Relaxed structures: MnVC2

A uniaxial stress strained MnVC2 along [0001]. Positive strain is tensile. The atoms and the rest of the lattice relaxed, so that the only stress is the imposed one.

MnVC2 (P-6m2), -1% uniaxial strain along [0001], relaxed in PBEsol (VASP):
{"group": "P-6m2", "cell": {"a": 2.692, "c": 5.231}, "sites": [["C", "2h", "1/3", "2/3", 0.2335], ["Mn", "1a", 0, 0, 0], ["V", "1b", 0, 0, 0.5]]}

MnVC2 (P-6m2), -2% uniaxial strain along [0001], relaxed in PBEsol (VASP):
{"group": "P-6m2", "cell": {"a": 2.7, "c": 5.178}, "sites": [["C", "2h", "1/3", "2/3", 0.2338], ["Mn", "1a", 0, 0, 0], ["V", "1b", 0, 0, 0.5]]}

MnVC2 (P-6m2), -3% uniaxial strain along [0001], relaxed in PBEsol (VASP):
{"group": "P-6m2", "cell": {"a": 2.708, "c": 5.125}, "sites": [["C", "2h", "1/3", "2/3", 0.2341], ["Mn", "1a", 0, 0, 0], ["V", "1b", 0, 0, 0.5]]}

MnVC2 (P-6m2), -3% uniaxial strain along [0001], other dimensions held, relaxed in PBEsol (VASP):
{"group": "P-6m2", "cell": {"a": 2.685, "c": 5.125}, "sites": [["C", "2h", "1/3", "2/3", 0.2341], ["Mn", "1a", 0, 0, 0], ["V", "1b", 0, 0, 0.5]]}
